Relaxed structures: ZnSnPAs

In ZnSnPAs, one Zn atom in 8 was replaced by Al, Cu or Cd. All runs used one cell of 32 atoms, in which the atoms and the lattice relaxed.

ZnSnPAs (Pmm2), relaxed in rSCAN (VASP):
{"group": "Pmm2", "cell": {"a": 4.075, "b": 4.082, "c": 5.736}, "sites": [["As", "1c", 0.5, 0, 0.7731], ["P", "1b", 0, 0.5, 0.2251], ["Sn", "1d", 0.5, 0.5, 0.4915], ["Zn", "1a", 0, 0, 0.0104]]}

Al substituting for Zn in ZnSnPAs (Pmm2), 1 in 8, relaxed in PBE (VASP):
{"group": "Fmm2", "cell": {"a": 16.492, "b": 16.719, "c": 11.582}, "sites": [["Al", "4a", 0, 0, 0.9973], ["As", "8c", 0, 0.1256, 0.6107], ["As", "8c", 0, 0.1258, 0.1127], ["As", "16e", 0.2494, 0.1251, 0.6121], ["P", "8d", 0.1243, 0, 0.8872], ["P", "8d", 0.1256, 0, 0.3886], ["P", "16e", 0.1252, 0.2493, 0.387], ["Sn", "16e", 0.124, 0.1266, 0.7548], ["Sn", "16e", 0.1266, 0.124, 0.2563], ["Zn", "4a", 0, 0, 0.4953], ["Zn", "8b", 0.25, 0.25, 0.4951], ["Zn", "8c", 0, 0.2495, 0.4917], ["Zn", "8d", 0.2499, 0, 0.9975]]}

Cu substituting for Zn in ZnSnPAs (Pmm2), 1 in 8, relaxed in PBE (VASP):
{"group": "Fmm2", "cell": {"a": 16.405, "b": 16.485, "c": 11.583}, "sites": [["As", "8d", 0.1195, 0, 0.8913], ["As", "8d", 0.1254, 0, 0.3854], ["As", "16e", 0.1248, 0.2499, 0.8863], ["Cu", "4a", 0, 0, 0.0123], ["P", "8c", 0, 0.1215, 0.1075], ["P", "8c", 0, 0.1252, 0.6126], ["P", "16e", 0.2498, 0.1247, 0.1119], ["Sn", "16e", 0.1236, 0.1251, 0.2435], ["Sn", "16e", 0.1251, 0.1236, 0.7468], ["Zn", "4a", 0, 0, 0.5059], ["Zn", "8b", 0.25, 0.25, 0.0057], ["Zn", "8c", 0, 0.2489, 0.0071], ["Zn", "8d", 0.2481, 0, 0.0042]]}

Cd substituting for Zn in ZnSnPAs (Pmm2), 1 in 8, relaxed in PBE (VASP):
{"group": "Fmm2", "cell": {"a": 16.548, "b": 16.607, "c": 11.682}, "sites": [["As", "8d", 0.124, 0, 0.3861], ["As", "8d", 0.1321, 0, 0.8797], ["As", "16e", 0.1254, 0.249, 0.8876], ["Cd", "4a", 0, 0, 0.0052], ["P", "8c", 0, 0.1237, 0.6123], ["P", "8c", 0, 0.1322, 0.1189], ["P", "16e", 0.2492, 0.1256, 0.1114], ["Sn", "16e", 0.1257, 0.1264, 0.2475], ["Sn", "16e", 0.126, 0.1257, 0.7434], ["Zn", "4a", 0, 0, 0.5055], ["Zn", "8b", 0.25, 0.25, 0.0055], ["Zn", "8c", 0, 0.2473, 0.5055], ["Zn", "8d", 0.2476, 0, 0.5068]]}

Cd substituting for Zn in ZnSnPAs (Pmm2), 1 in 8, relaxed in rSCAN (VASP):
{"group": "Fmm2", "cell": {"a": 16.359, "b": 16.403, "c": 11.553}, "sites": [["As", "8d", 0.1241, 0, 0.3859], ["As", "8d", 0.1321, 0, 0.8795], ["As", "16e", 0.1253, 0.2489, 0.8873], ["Cd", "4a", 0, 0, 0.0054], ["P", "8c", 0, 0.1235, 0.6128], ["P", "8c", 0, 0.1327, 0.1196], ["P", "16e", 0.2492, 0.1256, 0.1118], ["Sn", "16e", 0.1257, 0.1263, 0.2479], ["Sn", "16e", 0.126, 0.1256, 0.7437], ["Zn", "4a", 0, 0, 0.5045], ["Zn", "8b", 0.25, 0.25, 0.0046], ["Zn", "8c", 0, 0.247, 0.5052], ["Zn", "8d", 0.2478, 0, 0.5063]]}
